Crystal record: Li2AsCl (P-6m2)

This crystal was built from Li2PF (P-6m2; itself made from LiO by substitution) by replacing F by Cl, then replacing P by As.

VASP relaxed the cell in PBEsol, with PBE PAW potentials (Li_sv, Cl, As), a 520 eV cutoff, Gaussian smearing of 0.1 eV. A copy was also relaxed with the machine-learned potential PET-OMAD-S and r2SCAN+D3(BJ)-ATM (our DFT code).

Computing times, on virtual CPUs of a shared Intel Xeon (Granite Rapids) server
Method | k-points | One run
PBEsol (VASP) | 12×12×3 | not given
r2SCAN+D3(BJ)-ATM (our DFT code) | 12×12×3 | 31 s on 1 CPU
PET-OMAD-S | n/a | under 1 s on 1 CPU
One run is the wall time to compute the 8-atom cell from scratch, at fixed geometry with those k-points, plus any analysis of its bands, orbitals and charges, which differs between methods.

A machine-learned potential finds that this structure, once disturbed, distorts and gains at least 52 meV per atom. The density of states is a broadened average over interpolated bands, and can be 20% or more from the value at the Fermi level itself.

Method | Formation energy (eV/atom) | Volume per atom (Å³) | Density of states at E_F (states/eV per atom)
PBEsol | −1.050 | 18.24 | 0.09
PET-OMAD-S | −1.034 | 18.17 | n/a
r2SCAN+D3(BJ)-ATM | −1.223 | 18.36 | 0.09

It has no band gap in PBEsol, and the states at the Fermi level are mainly As p.

At 0 K, PET-OMAD-S finds it unstable, with imaginary vibration at the zone centre (down to 54i cm⁻¹).

The crystal is hexagonal, P-6m2 (No. 187), with a = 3.799 Å, c = 11.674 Å. Its sites are Li 2h (1/3, 2/3, 0.2411), 1e (2/3, 1/3, 0), 1b (0, 0, 1/2); Cl 2i (2/3, 1/3, 0.3618); As 2g (0, 0, 0.0981).